Hexagonal TaCuAl from first principles

This crystal was built from TaIrAl (P-62m) by replacing Ir by Cu.

How was it computed?
We optimised the atoms and lattice with plane-wave r2SCAN in our DFT code, keeping the symmetry. We then ran the hybrid HSE06 (our DFT code) on the result. For comparison we relaxed it with PBEsol (our DFT code).

Computing times, on virtual CPUs of a shared AMD EPYC server
Method | k-points | One run
r2SCAN (our DFT code) | 5×5×10 | 62 s on 1 CPU
PBEsol (our DFT code) | 5×5×10 | 36 s on 1 CPU
MS1 (VASP) | 5×5×10 | not given
r2SCAN+rVV10 (our DFT code) | 5×5×10 | 1.7 min on 2 CPUs
HSE06 (our DFT code) | 5×5×10 | 3 min on 6 CPUs
One run is the wall time to compute the 9-atom cell from scratch, at fixed geometry with those k-points, plus any analysis of its bands, orbitals and charges, which differs between methods.

A machine-learned potential finds that this structure, once disturbed, distorts and gains at least 12 meV per atom. HSE06 tends to make a metal's bands too wide and its moments too large, so a GGA is often nearer to measurement. The density of states is a broadened average over interpolated bands, and can be 20% or more from the value at the Fermi level itself.

What does the calculation predict?
Formation energy (eV/atom): r2SCAN gives −0.123, PBEsol gives −0.100
Volume per atom (Å³): r2SCAN gives 14.75, PBEsol gives 14.60
Bulk modulus (GPa): PBEsol gives 173
Density of states at E_F (states/eV per atom): r2SCAN gives 0.46, HSE06 gives 0.35, PBEsol gives 0.53

It has no band gap in r2SCAN, and the states at the Fermi level are mainly Ta d. It has none in HSE06 either. The machine-learned potential SevenNet-0 has no result, as it relaxes the crystal to another structure.

What is known of its stability?
At 0 K, PBEsol finds no imaginary vibration at the zone centre.

Where are the atoms?
The crystal is hexagonal (P-62m). Its primitive cell in JSON:
{"lattice_angstrom": [[7.0992, 0.0, 0.0], [-3.5496, 6.1481, 0.0], [0.0, 0.0, 3.0408]], "species": ["Al", "Al", "Al", "Ta", "Ta", "Ta", "Cu", "Cu", "Cu"], "fractional": [[0.7169, 0.0, 0.5], [0.2831, 0.2831, 0.5], [0.0, 0.7169, 0.5], [0.3795, 0.0, 0.0], [0.6205, 0.6205, 0.0], [0.0, 0.3795, 0.0], [0.0, 0.0, 0.0], [0.3333, 0.6667, 0.5], [0.6667, 0.3333, 0.5]]}